Relaxed structures: B3As2Sb

Biaxial strain was applied to B3As2Sb in the (001) plane. Positive strain is tensile. The atoms and the rest of the lattice relaxed, so that the only stress is the imposed one.

B3As2Sb (I-4m2), relaxed in OFR2 (VASP):
{"group": "I-4m2", "cell": {"a": 3.496, "c": 14.878}, "sites": [["As", "4e", 0, 0, 0.3292], ["B", "2c", 0, 0.5, 0.25], ["B", "4f", 0, 0.5, 0.5926], ["Sb", "2a", 0, 0, 0]]}

B3As2Sb (I-4m2), relaxed in MS2 (GPAW):
{"group": "I-4m2", "cell": {"a": 3.479, "c": 14.817}, "sites": [["As", "4e", 0, 0, 0.3294], ["B", "2c", 0, 0.5, 0.25], ["B", "4f", 0, 0.5, 0.5923], ["Sb", "2a", 0, 0, 0]]}

B3As2Sb (I-4m2), -2% biaxial strain in the (001) plane, relaxed in r2SCAN (VASP):
{"group": "I-4m2", "cell": {"a": 3.425, "c": 15.026}, "sites": [["As", "4e", 0, 0, 0.3293], ["B", "2c", 0, 0.5, 0.25], ["B", "4f", 0, 0.5, 0.5929], ["Sb", "2a", 0, 0, 0]]}

B3As2Sb (I-4m2), -2% biaxial strain in the (001) plane, relaxed in PBEsol (Quantum ESPRESSO):
{"group": "I-4m2", "cell": {"a": 3.409, "c": 14.968}, "sites": [["As", "4e", 0, 0, 0.3292], ["B", "2c", 0, 0.5, 0.25], ["B", "4f", 0, 0.5, 0.5929], ["Sb", "2a", 0, 0, 0]]}

B3As2Sb (I-4m2), -2% biaxial strain in the (001) plane, relaxed in WC (GPAW):
{"group": "I-4m2", "cell": {"a": 3.411, "c": 14.974}, "sites": [["As", "4e", 0, 0, 0.3294], ["B", "2c", 0, 0.5, 0.25], ["B", "4f", 0, 0.5, 0.5925], ["Sb", "2a", 0, 0, 0]]}

B3As2Sb (I-4m2), -2% biaxial strain in the (001) plane, relaxed in OFR2 (VASP):
{"group": "I-4m2", "cell": {"a": 3.426, "c": 15.039}, "sites": [["As", "4e", 0, 0, 0.3293], ["B", "2c", 0, 0.5, 0.25], ["B", "4f", 0, 0.5, 0.5928], ["Sb", "2a", 0, 0, 0]]}

B3As2Sb (I-4m2), -1% biaxial strain in the (001) plane, relaxed in r2SCAN (VASP):
{"group": "I-4m2", "cell": {"a": 3.46, "c": 14.951}, "sites": [["As", "4e", 0, 0, 0.3293], ["B", "2c", 0, 0.5, 0.25], ["B", "4f", 0, 0.5, 0.5928], ["Sb", "2a", 0, 0, 0]]}

B3As2Sb (I-4m2), -1% biaxial strain in the (001) plane, relaxed in PBEsol (Quantum ESPRESSO):
{"group": "I-4m2", "cell": {"a": 3.444, "c": 14.887}, "sites": [["As", "4e", 0, 0, 0.3292], ["B", "2c", 0, 0.5, 0.25], ["B", "4f", 0, 0.5, 0.5928], ["Sb", "2a", 0, 0, 0]]}

B3As2Sb (I-4m2), -1% biaxial strain in the (001) plane, relaxed in WC (GPAW):
{"group": "I-4m2", "cell": {"a": 3.446, "c": 14.892}, "sites": [["As", "4e", 0, 0, 0.3294], ["B", "2c", 0, 0.5, 0.25], ["B", "4f", 0, 0.5, 0.5924], ["Sb", "2a", 0, 0, 0]]}

B3As2Sb (I-4m2), -1% biaxial strain in the (001) plane, relaxed in OFR2 (VASP):
{"group": "I-4m2", "cell": {"a": 3.461, "c": 14.959}, "sites": [["As", "4e", 0, 0, 0.3293], ["B", "2c", 0, 0.5, 0.25], ["B", "4f", 0, 0.5, 0.5927], ["Sb", "2a", 0, 0, 0]]}

B3As2Sb (I-4m2), +1% biaxial strain in the (001) plane, relaxed in r2SCAN (VASP):
{"group": "I-4m2", "cell": {"a": 3.53, "c": 14.801}, "sites": [["As", "4e", 0, 0, 0.3293], ["B", "2c", 0, 0.5, 0.25], ["B", "4f", 0, 0.5, 0.5925], ["Sb", "2a", 0, 0, 0]]}

B3As2Sb (I-4m2), +1% biaxial strain in the (001) plane, relaxed in PBEsol (Quantum ESPRESSO):
{"group": "I-4m2", "cell": {"a": 3.514, "c": 14.722}, "sites": [["As", "4e", 0, 0, 0.3292], ["B", "2c", 0, 0.5, 0.25], ["B", "4f", 0, 0.5, 0.5926], ["Sb", "2a", 0, 0, 0]]}

B3As2Sb (I-4m2), +1% biaxial strain in the (001) plane, relaxed in WC (GPAW):
{"group": "I-4m2", "cell": {"a": 3.516, "c": 14.726}, "sites": [["As", "4e", 0, 0, 0.3294], ["B", "2c", 0, 0.5, 0.25], ["B", "4f", 0, 0.5, 0.5921], ["Sb", "2a", 0, 0, 0]]}

B3As2Sb (I-4m2), +1% biaxial strain in the (001) plane, relaxed in OFR2 (VASP):
{"group": "I-4m2", "cell": {"a": 3.531, "c": 14.797}, "sites": [["As", "4e", 0, 0, 0.3292], ["B", "2c", 0, 0.5, 0.25], ["B", "4f", 0, 0.5, 0.5924], ["Sb", "2a", 0, 0, 0]]}

B3As2Sb (I-4m2), +2% biaxial strain in the (001) plane, relaxed in r2SCAN (VASP):
{"group": "I-4m2", "cell": {"a": 3.564, "c": 14.725}, "sites": [["As", "4e", 0, 0, 0.3292], ["B", "2c", 0, 0.5, 0.25], ["B", "4f", 0, 0.5, 0.5924], ["Sb", "2a", 0, 0, 0]]}

B3As2Sb (I-4m2), +2% biaxial strain in the (001) plane, relaxed in PBEsol (Quantum ESPRESSO):
{"group": "I-4m2", "cell": {"a": 3.548, "c": 14.639}, "sites": [["As", "4e", 0, 0, 0.3292], ["B", "2c", 0, 0.5, 0.25], ["B", "4f", 0, 0.5, 0.5924], ["Sb", "2a", 0, 0, 0]]}

B3As2Sb (I-4m2), +2% biaxial strain in the (001) plane, relaxed in WC (GPAW):
{"group": "I-4m2", "cell": {"a": 3.551, "c": 14.641}, "sites": [["As", "4e", 0, 0, 0.3293], ["B", "2c", 0, 0.5, 0.25], ["B", "4f", 0, 0.5, 0.592], ["Sb", "2a", 0, 0, 0]]}

B3As2Sb (I-4m2), +2% biaxial strain in the (001) plane, relaxed in OFR2 (VASP):
{"group": "I-4m2", "cell": {"a": 3.566, "c": 14.715}, "sites": [["As", "4e", 0, 0, 0.3292], ["B", "2c", 0, 0.5, 0.25], ["B", "4f", 0, 0.5, 0.5923], ["Sb", "2a", 0, 0, 0]]}

B3As2Sb (I-4m2), +2% biaxial strain in the (001) plane, relaxed in MS2 (GPAW):
{"group": "I-4m2", "cell": {"a": 3.549, "c": 14.654}, "sites": [["As", "4e", 0, 0, 0.3293], ["B", "2c", 0, 0.5, 0.25], ["B", "4f", 0, 0.5, 0.592], ["Sb", "2a", 0, 0, 0]]}

B3As2Sb (I-4m2), +2% biaxial strain in the (001) plane, other dimensions held, relaxed in r2SCAN (VASP):
{"group": "I-4m2", "cell": {"a": 3.564, "c": 14.876}, "sites": [["As", "4e", 0, 0, 0.3293], ["B", "2c", 0, 0.5, 0.25], ["B", "4f", 0, 0.5, 0.5923], ["Sb", "2a", 0, 0, 0]]}

B3As2Sb (I-4m2), +2% biaxial strain in the (001) plane, other dimensions held, relaxed in PBEsol (Quantum ESPRESSO):
{"group": "I-4m2", "cell": {"a": 3.548, "c": 14.805}, "sites": [["As", "4e", 0, 0, 0.3293], ["B", "2c", 0, 0.5, 0.25], ["B", "4f", 0, 0.5, 0.5924], ["Sb", "2a", 0, 0, 0]]}

B3As2Sb (I-4m2), +2% biaxial strain in the (001) plane, other dimensions held, relaxed in WC (GPAW):
{"group": "I-4m2", "cell": {"a": 3.551, "c": 14.809}, "sites": [["As", "4e", 0, 0, 0.3294], ["B", "2c", 0, 0.5, 0.25], ["B", "4f", 0, 0.5, 0.5919], ["Sb", "2a", 0, 0, 0]]}

B3As2Sb (I-4m2), +2% biaxial strain in the (001) plane, other dimensions held, relaxed in OFR2 (VASP):
{"group": "I-4m2", "cell": {"a": 3.566, "c": 14.878}, "sites": [["As", "4e", 0, 0, 0.3293], ["B", "2c", 0, 0.5, 0.25], ["B", "4f", 0, 0.5, 0.5922], ["Sb", "2a", 0, 0, 0]]}
